Relaxed structures: CaZn2P2

Biaxial strain was applied to CaZn2P2 in the (10-10) plane. Positive strain is tensile. The atoms and the rest of the lattice relaxed, so that the only stress is the imposed one.

CaZn2P2 (P-3m1), -3% biaxial strain in the (10-10) plane, relaxed in PBEsol (GPAW):
{"group": "C2/m", "cell": {"a": 7.012, "b": 3.866, "c": 6.533, "beta": 90.43}, "sites": [["Ca", "2a", 0, 0, 0], ["P", "4i", 0.1674, 0.5, 0.7417], ["Zn", "4i", 0.1627, 0.5, 0.3657]]}

CaZn2P2 (P-3m1), -1.5% biaxial strain in the (10-10) plane, relaxed in PBEsol (GPAW):
{"group": "C2/m", "cell": {"a": 6.957, "b": 3.926, "c": 6.634, "beta": 90.2}, "sites": [["Ca", "2a", 0, 0, 0], ["P", "4i", 0.1669, 0.5, 0.7399], ["Zn", "4i", 0.1648, 0.5, 0.3664]]}

CaZn2P2 (P-3m1), +1.5% biaxial strain in the (10-10) plane, relaxed in PBEsol (GPAW):
{"group": "C2/m", "cell": {"a": 6.853, "b": 4.046, "c": 6.836, "beta": 90.18}, "sites": [["Ca", "2a", 0, 0, 0], ["P", "4i", 0.1666, 0.5, 0.2634], ["Zn", "4i", 0.1682, 0.5, 0.6322]]}

CaZn2P2 (P-3m1), +3% biaxial strain in the (10-10) plane, relaxed in PBEsol (GPAW):
{"group": "C2/m", "cell": {"a": 6.804, "b": 4.105, "c": 6.937, "beta": 90.34}, "sites": [["Ca", "2a", 0, 0, 0], ["P", "4i", 0.1668, 0.5, 0.265], ["Zn", "4i", 0.1696, 0.5, 0.6315]]}

CaZn2P2 (P-3m1), +3% biaxial strain in the (10-10) plane, other dimensions held, relaxed in PBEsol (GPAW):
{"group": "C2/m", "cell": {"a": 6.904, "b": 4.105, "c": 6.937, "beta": 90.0}, "sites": [["Ca", "2a", 0, 0, 0], ["P", "4i", 0.1667, 0.5, 0.2654], ["Zn", "4i", 0.1687, 0.5, 0.6321]]}
